Sc2SbS (P-6m2)

Sc2SbS was built from Sc2SbSe (P-6m2) by replacing Se by S.

Method
The geometry is from r2SCAN (our DFT code, 500 eV cutoff) under symmetry constraints. Values from PBEsol (our DFT code) follow a separate relaxation.

Computing times, on virtual CPUs of a shared AMD EPYC server
Method | k-points | One run
r2SCAN (our DFT code) | 11×11×6 | 38 s on 1 CPU
PBEsol (our DFT code) | 11×11×6 | 21 s on 1 CPU
rSCAN (VASP) | 11×11×6 | not given
HSE06 (our DFT code) | 9×9×5 | 71 s on 4 CPUs
RPA@r2SCAN (VASP) | n/a | not given
One run is the wall time to compute the 4-atom cell from scratch, at fixed geometry with those k-points, plus any analysis of its bands, orbitals and charges, which differs between methods. The RPA's time for a cell covers about twenty starts of its program, on the primitive cell and several k-meshes, which count as one run.

The formation energy's elemental references include the S8 molecule. The plasma energy is the unscreened one, from the bands' slopes on the Fermi surface, which was sampled on a fine grid of its own, and not on the k-mesh. It is not the plasmon's energy, which is shifted by transitions between bands. Among metals that have been measured, Drude fits to optical data mostly come within 10% of such values for simple and noble metals. They are up to about 40% lower for transition metals and their compounds, and lower still for strongly correlated ones. The mean over directions is a root mean square. The resistivity is only the part that phonons cause in a perfect, ordered crystal, by the Boltzmann equation with harmonic phonons and no thermal expansion. In tests, half of 74 compounds measured 1.1 to 2 times r2SCAN's value, or 1.2 to 2.1 times PBEsol's, in part from their defects. A quarter measured more, carbides often several times as much, and a few about a third less than was computed. The mean over directions is the inverse of the mean conductivity, and is near a polycrystal's value.

Structure
data_Sc2SbS
_symmetry_space_group_name_H-M 'P-6m2'
_symmetry_Int_Tables_number 187
_cell_length_a 3.89
_cell_length_b 3.89
_cell_length_c 6.704
_cell_angle_alpha 90
_cell_angle_beta 90
_cell_angle_gamma 120
loop_
_atom_site_label
_atom_site_fract_x
_atom_site_fract_y
_atom_site_fract_z
Sc1 0 0 0.2668
S1 0.6667 0.3333 0.5
Sb1 0.3333 0.6667 0

Properties
Property | Method and value
Formation energy (eV/atom) | r2SCAN gives −1.533, PBEsol gives −1.395
Volume per atom (Å³) | r2SCAN gives 21.96, PBEsol gives 21.06
Resistivity from phonons at 300 K (mean over directions), in μΩ cm | r2SCAN gives 32.8, PBEsol gives 34.0
Drude plasma energy (mean over directions), in eV | r2SCAN gives 3.22, PBEsol gives 3.31

It has no band gap in r2SCAN, and the states at the Fermi level are mainly Sc d. It has none in HSE06 either.

Stability
At 0 K, r2SCAN finds no imaginary vibration in a supercell of 128 atoms. The RPA's numerical error is about 5 meV per atom in a crystal with a clear gap and 15 in one without, or at times three times that, so it doesn't resolve smaller differences. In RPA@r2SCAN (VASP), at the r2SCAN geometry, this crystal's formation energy from the elements is −1.479 eV/atom.